Magnetic moments of Co2WMoO8 (C2/m)

The starting structure is that of MnMoO4 (C2/m), with Mn replaced by Co, and the Mo on one of its sites replaced by W.

Method
VASP relaxed the atoms and the lattice in PBE+U, with PBE PAW potentials (O, Co, Mo_pv, W_sv), a 520 eV cutoff, Gaussian smearing of 0.05 eV, U = 3.32 eV on Co d, U = 4.38 eV on Mo d, U = 6.2 eV on W d and 3×3×3 k-points along the computed cell's own vectors. r2SCAN was run once at that geometry, with no U, from the same starting spins. The spins are collinear and spin–orbit coupling is left out, so no moment has an orbital part. An atom's moment is the part within a sphere round it, so the atoms' moments needn't add up to the cell's. In a test, such moments on V to Ni lay typically 0.2 to 0.4 μB from measured ordered moments. In a test, a search of spin orders like the one below ended with antiparallel spins for three in four known antiferromagnets, and with parallel ones for seven in eight ferromagnets.

Computing times, on virtual CPUs of a shared Intel Xeon server
Method | k-points | Work | Runs | Total CPU time
PBE+U (VASP) | 3×3×3 | 1 cell of 24 atoms, relaxed | 5 | 3.9 h
r2SCAN (VASP) | 3×3×3 | 1 cell of 24 atoms, fixed geometry | 1 | 1.7 h
A total includes any relaxation, mostly from another method's geometry, and further runs for band edges, spin states, other properties or references, whose cells and meshes can differ.

The PBE+U formation energy is against the pure elements, each relaxed by the same method but with no U on Co, Mo or W. It includes the fitted corrections of Wang et al. (2021) that the Materials Project uses: −0.687 eV for each O, −1.638 eV for each Co, −3.202 eV for each Mo and −4.438 eV for each W. In a test on known compounds, such values lay typically 0.05 eV per atom from measured enthalpies, and over 0.18 in one case of ten. It doesn't show whether the crystal is stable against other compounds.

Structure
The crystal is monoclinic, C2/m (No. 12), with a = 10.301 Å, b = 9.349 Å, c = 7.249 Å, β = 107.8°. These and the sites are of the conventional cell, and the computed one has 24 atoms.

Element | Site | Position | Spin moment in PBE+U (μB) | Spin moment in r2SCAN (μB)
O | 8j | 0.3654, 0.1550, 0.4708 | 0.03 | 0.04
O | 8j | 0.0454, 0.1523, 0.8016 | 0.05 | 0.07
O | 4i | 0.1383, 0, 0.5325 | 0.06 | 0.08
O | 4i | 0.1956, 0, 0.1468 | 0.02 | 0.04
O | 8j | 0.1449, 0.3557, 0.1114 | 0.03 | 0.04
Co | 4h | 0, 0.1785, 1/2 | 2.74 | 2.70
Co | 4i | 0.7995, 0, 0.1460 | 2.73 | 2.71
Mo | 4i | 0.2686, 0, 0.4028 | 0.08 | 0.05
W | 4g | 0, 0.2458, 0 | 0.08 | 0.05

Results
Property | Method and value
Net spin moment of the 24-atom cell | PBE+U gives 12.00 μB, r2SCAN gives 12.00 μB
Formation energy | PBE+U gives −1.833 eV/atom
Volume | PBE+U gives 13.85 Å³ per atom

In PBE+U the state given has parallel spins, and a gap at the computed k-points. Its spins started with sizes of 4 μB on Co, 1 μB on Mo and 0.6 μB on W. The crystal was first relaxed from a start with parallel spins, and two other patterns of signs were then tried at that geometry. The first state is the one given. The nearest other had antiparallel spins that don't cancel, with a net moment of 6.00 μB for this cell, and lay within 1 meV per atom of Co of it, above or below. So small a difference leaves the true order open. The relaxation kept the symmetry of the atoms and their starting spins. Any distortions of under 0.02 Å were then averaged out.